Relaxed structures: Cu

The crystal structure of Cu was changed from fcc to bcc or hcp. The composition was held, and the atoms and the lattice relaxed within each structure's symmetry.

Cu (Fm-3m), relaxed in r2SCAN (VASP):
{"group": "Fm-3m", "cell": {"a": 3.579}, "sites": [["Cu", "4a", 0, 0, 0]]}

Cu (Fm-3m), relaxed in BEEF-vdW (VASP):
{"group": "Fm-3m", "cell": {"a": 3.662}, "sites": [["Cu", "4a", 0, 0, 0]]}

Cu (Fm-3m), relaxed in HSE06 (VASP):
{"group": "Fm-3m", "cell": {"a": 3.628}, "sites": [["Cu", "4a", 0, 0, 0]]}

Cu (Fm-3m), relaxed in HSE03 (VASP):
{"group": "Fm-3m", "cell": {"a": 3.628}, "sites": [["Cu", "4a", 0, 0, 0]]}

Cu (Fm-3m), relaxed in optB88-vdW (SIESTA):
{"group": "Fm-3m", "cell": {"a": 3.613}, "sites": [["Cu", "4a", 0, 0, 0]]}

Cu (Im-3m), unstable to distortion according to a learned potential, relaxed in BEEF-vdW (VASP):
{"group": "Im-3m", "cell": {"a": 2.912}, "sites": [["Cu", "2a", 0, 0, 0]]}

Cu (Im-3m), unstable to distortion according to a learned potential, relaxed in optB88-vdW (SIESTA):
{"group": "Im-3m", "cell": {"a": 2.877}, "sites": [["Cu", "2a", 0, 0, 0]]}

Cu (P63/mmc), relaxed in BEEF-vdW (VASP):
{"group": "P6_3/mmc", "cell": {"a": 2.593, "c": 4.231}, "sites": [["Cu", "2c", "1/3", "2/3", 0.25]]}

Cu (P63/mmc), relaxed in HSE03 (VASP):
{"group": "P6_3/mmc", "cell": {"a": 2.573, "c": 4.192}, "sites": [["Cu", "2c", "1/3", "2/3", 0.25]]}
